Computed properties of Mo3TiS5Se3 (P3m1)

This crystal was built from Mo3SnS5Se3 (P3m1; itself made from MoS2 by substitution) by replacing Sn by Ti.

Method
PBE+D3(BJ): plane-wave DFT (GPAW), gave the structure

Computing times, on virtual CPUs of a shared server
Method | k-points | One run
PBE+D3(BJ) (GPAW) | 11×11×1 | 2.9 min on 8 CPUs
r2SCAN (VASP) | 11×11×1 | not given
One run is the wall time to compute the 12-atom cell from scratch, at fixed geometry with those k-points, plus any analysis of its bands, orbitals and charges, which differs between methods.

The density of states is a broadened average over interpolated bands, and can be 20% or more from the value at the Fermi level itself. The formation energy's elemental references include the S8 molecule.

Properties
Formation energy (eV/atom): PBE+D3(BJ) gives −0.949
Volume per atom (Å³): PBE+D3(BJ) gives 18.33
Density of states within 0.4 eV of E_F (states/eV per atom): PBE+D3(BJ) gives 0.20

It has no band gap in PBE+D3(BJ), and the states at the Fermi level are mainly Ti d and Mo d. Local-orbital optB88-vdW in the program CP2K disagrees on the volume per atom, giving 19.84 Å³.

Structure
data_Mo3TiS5Se3
_symmetry_space_group_name_H-M 'P3m1'
_symmetry_Int_Tables_number 156
_cell_length_a 3.232
_cell_length_b 3.232
_cell_length_c 24.319
_cell_angle_alpha 90
_cell_angle_beta 90
_cell_angle_gamma 120
loop_
_atom_site_label
_atom_site_fract_x
_atom_site_fract_y
_atom_site_fract_z
S1 0 0 0.1895
S2 0.3333 0.6667 0.4435
S3 0 0 0.0629
S4 0 0 0.6852
S5 0 0 0.56
Se1 0.3333 0.6667 0.311
Se2 0.3333 0.6667 0.8032
Se3 0.3333 0.6667 0.9421
Mo1 0.3333 0.6667 0.1263
Mo2 0 0 0.381
Mo3 0 0 0.8727
Ti1 0.3333 0.6667 0.6225